Relaxed structures: YPd2Si2

In YPd2Si2, every Pd atom was replaced by Rh or Ir. Each began in the structure of YPd2Si2, and the atoms and the lattice relaxed within its symmetry.

YPd2Si2 (I4/mmm), relaxed in PBEsol+SOC (VASP):
{"group": "I4/mmm", "cell": {"a": 4.094, "c": 9.924}, "sites": [["Pd", "4d", 0, 0.5, 0.25], ["Si", "4e", 0, 0, 0.3833], ["Y", "2a", 0, 0, 0]]}

YIr2Si2 (I4/mmm), relaxed in PBEsol+SOC (VASP):
{"group": "I4/mmm", "cell": {"a": 4.04, "c": 9.91}, "sites": [["Ir", "4d", 0, 0.5, 0.25], ["Si", "4e", 0, 0, 0.3792], ["Y", "2a", 0, 0, 0]]}
